Relaxed structures: Ni2AgSn4

In Ni2AgSn4, one Ni atom in 8 was replaced by Mn, Cu or Pt. All runs used one cell of 28 atoms, in which the atoms and the lattice relaxed.

Ni2AgSn4 (R-3m), relaxed in PBEsol:
{"group": "R-3m", "cell": {"a": 4.217, "c": 26.534}, "sites": [["Ag", "3a", 0, 0, 0], ["Ni", "6c", 0, 0, 0.0999], ["Sn", "6c", 0, 0, 0.2009], ["Sn", "6c", 0, 0, 0.3905]]}

Ni2AgSn4 (R-3m), relaxed in HSE06:
{"group": "R-3m", "cell": {"a": 4.228, "c": 26.82}, "sites": [["Ag", "3a", 0, 0, 0], ["Ni", "6c", 0, 0, 0.1008], ["Sn", "6c", 0, 0, 0.2008], ["Sn", "6c", 0, 0, 0.3924]]}

Ni2AgSn4 (R-3m), relaxed in HISS:
{"group": "R-3m", "cell": {"a": 4.201, "c": 26.774}, "sites": [["Ag", "3a", 0, 0, 0], ["Ni", "6c", 0, 0, 0.1012], ["Sn", "6c", 0, 0, 0.2006], ["Sn", "6c", 0, 0, 0.3931]]}

Mn substituting for Ni in Ni2AgSn4 (R-3m), 1 in 8, spin-polarized, relaxed in PBEsol:
{"group": "R3m", "cell": {"a": 8.447, "c": 26.666}, "sites": [["Ag", "3a", 0, 0, 0.9986], ["Ag", "9b", 0.1668, 0.3337, 0.3335], ["Mn", "3a", 0, 0, 0.0986], ["Ni", "3a", 0, 0, 0.8999], ["Ni", "9b", 0.0001, 0.5, 0.0997], ["Ni", "9b", 0.1676, 0.3353, 0.234], ["Sn", "3a", 0, 0, 0.201], ["Sn", "3a", 0, 0, 0.3904], ["Sn", "3a", 0, 0, 0.6099], ["Sn", "3a", 0, 0, 0.7991], ["Sn", "9b", 0.0019, 0.5009, 0.39], ["Sn", "9b", 0.167, 0.3339, 0.5343], ["Sn", "9b", 0.1674, 0.3347, 0.9427], ["Sn", "9b", 0.1683, 0.3367, 0.1333]]}

Mn substituting for Ni in Ni2AgSn4 (R-3m), 1 in 8, spin-polarized, relaxed in r2SCAN:
{"group": "R3m", "cell": {"a": 8.516, "c": 26.928}, "sites": [["Ag", "3a", 0, 0, 0.9984], ["Ag", "9b", 0.0006, 0.5003, 0], ["Mn", "3a", 0, 0, 0.0982], ["Ni", "3a", 0, 0, 0.8994], ["Ni", "9b", 0.167, 0.334, 0.4336], ["Ni", "9b", 0.1677, 0.3354, 0.2335], ["Sn", "3a", 0, 0, 0.2018], ["Sn", "3a", 0, 0, 0.3917], ["Sn", "3a", 0, 0, 0.6085], ["Sn", "3a", 0, 0, 0.7997], ["Sn", "9b", 0.0078, 0.5039, 0.3908], ["Sn", "9b", 0.1671, 0.3342, 0.5346], ["Sn", "9b", 0.1672, 0.3343, 0.9413], ["Sn", "9b", 0.1699, 0.3398, 0.1336]]}

Cu substituting for Ni in Ni2AgSn4 (R-3m), 1 in 8, relaxed in PBEsol:
{"group": "R3m", "cell": {"a": 8.449, "c": 26.675}, "sites": [["Ag", "3a", 0, 0, 0.0003], ["Ag", "9b", 0.0028, 0.5014, 0.9996], ["Cu", "3a", 0, 0, 0.0984], ["Ni", "3a", 0, 0, 0.9002], ["Ni", "9b", 0.1668, 0.3335, 0.2333], ["Ni", "9b", 0.1671, 0.3342, 0.4334], ["Sn", "3a", 0, 0, 0.2021], ["Sn", "3a", 0, 0, 0.3903], ["Sn", "3a", 0, 0, 0.6099], ["Sn", "3a", 0, 0, 0.7999], ["Sn", "9b", 0.0013, 0.5007, 0.6097], ["Sn", "9b", 0.0078, 0.5039, 0.3893], ["Sn", "9b", 0.1669, 0.3338, 0.5347], ["Sn", "9b", 0.1688, 0.3376, 0.1329]]}

Cu substituting for Ni in Ni2AgSn4 (R-3m), 1 in 8, relaxed in r2SCAN:
{"group": "R3m", "cell": {"a": 8.495, "c": 26.896}, "sites": [["Ag", "3a", 0, 0, 0.9998], ["Ag", "9b", 0.1679, 0.3359, 0.3337], ["Cu", "3a", 0, 0, 0.9014], ["Ni", "3a", 0, 0, 0.1003], ["Ni", "9b", 0.0001, 0.5001, 0.1006], ["Ni", "9b", 0.0009, 0.5004, 0.8993], ["Sn", "3a", 0, 0, 0.2], ["Sn", "3a", 0, 0, 0.3915], ["Sn", "3a", 0, 0, 0.6085], ["Sn", "3a", 0, 0, 0.7979], ["Sn", "9b", 0.0005, 0.5002, 0.7986], ["Sn", "9b", 0.0043, 0.5022, 0.2004], ["Sn", "9b", 0.1672, 0.3345, 0.7249], ["Sn", "9b", 0.1707, 0.3415, 0.9428]]}

Pt substituting for Ni in Ni2AgSn4 (R-3m), 1 in 8, relaxed in PBEsol:
{"group": "R3m", "cell": {"a": 8.478, "c": 26.67}, "sites": [["Ag", "3a", 0, 0, 0.0025], ["Ag", "9b", 0.1671, 0.3343, 0.3337], ["Ni", "3a", 0, 0, 0.1004], ["Ni", "9b", 0.001, 0.5005, 0.9004], ["Ni", "9b", 0.0012, 0.5006, 0.0998], ["Pt", "3a", 0, 0, 0.9], ["Sn", "3a", 0, 0, 0.2005], ["Sn", "3a", 0, 0, 0.3905], ["Sn", "3a", 0, 0, 0.6105], ["Sn", "3a", 0, 0, 0.7969], ["Sn", "9b", 0.001, 0.5005, 0.3904], ["Sn", "9b", 0.0014, 0.5007, 0.7985], ["Sn", "9b", 0.0113, 0.5056, 0.1998], ["Sn", "9b", 0.1709, 0.3418, 0.9438]]}

Pt substituting for Ni in Ni2AgSn4 (R-3m), 1 in 8, relaxed in r2SCAN:
{"group": "R3m", "cell": {"a": 8.526, "c": 26.885}, "sites": [["Ag", "3a", 0, 0, 0.0026], ["Ag", "9b", 0.1671, 0.3341, 0.3337], ["Ni", "3a", 0, 0, 0.1008], ["Ni", "9b", 0.0009, 0.5005, 0.8999], ["Ni", "9b", 0.0011, 0.5006, 0.1003], ["Pt", "3a", 0, 0, 0.8996], ["Sn", "3a", 0, 0, 0.2004], ["Sn", "3a", 0, 0, 0.3918], ["Sn", "3a", 0, 0, 0.6091], ["Sn", "3a", 0, 0, 0.7969], ["Sn", "9b", 0.001, 0.5005, 0.3917], ["Sn", "9b", 0.0012, 0.5006, 0.7985], ["Sn", "9b", 0.011, 0.5055, 0.1998], ["Sn", "9b", 0.1711, 0.3421, 0.9424]]}

Pt substituting for Ni in Ni2AgSn4 (R-3m), 1 in 8, relaxed in HSE06:
{"group": "R3m", "cell": {"a": 8.504, "c": 26.938}, "sites": [["Ag", "3a", 0, 0, 0.9976], ["Ag", "9b", 0.0009, 0.5005, 0.9996], ["Ni", "3a", 0, 0, 0.8988], ["Ni", "9b", 0.1672, 0.3344, 0.4339], ["Ni", "9b", 0.1672, 0.3344, 0.2326], ["Pt", "3a", 0, 0, 0.1008], ["Sn", "3a", 0, 0, 0.203], ["Sn", "3a", 0, 0, 0.3915], ["Sn", "3a", 0, 0, 0.6077], ["Sn", "3a", 0, 0, 0.7998], ["Sn", "9b", 0.009, 0.5045, 0.3915], ["Sn", "9b", 0.1672, 0.3344, 0.5347], ["Sn", "9b", 0.1672, 0.3344, 0.941], ["Sn", "9b", 0.1722, 0.3445, 0.1336]]}

Pt substituting for Ni in Ni2AgSn4 (R-3m), 1 in 8, relaxed in HISS:
{"group": "R3m", "cell": {"a": 8.45, "c": 26.896}, "sites": [["Ag", "3a", 0, 0, 0.9977], ["Ag", "9b", 0.0012, 0.5006, 0.9996], ["Ni", "3a", 0, 0, 0.8985], ["Ni", "9b", 0.1672, 0.3344, 0.4343], ["Ni", "9b", 0.1672, 0.3345, 0.2322], ["Pt", "3a", 0, 0, 0.1012], ["Sn", "3a", 0, 0, 0.203], ["Sn", "3a", 0, 0, 0.3923], ["Sn", "3a", 0, 0, 0.6071], ["Sn", "3a", 0, 0, 0.8], ["Sn", "9b", 0.0095, 0.5048, 0.3922], ["Sn", "9b", 0.1671, 0.3342, 0.5346], ["Sn", "9b", 0.1672, 0.3344, 0.9401], ["Sn", "9b", 0.1723, 0.3447, 0.1337]]}
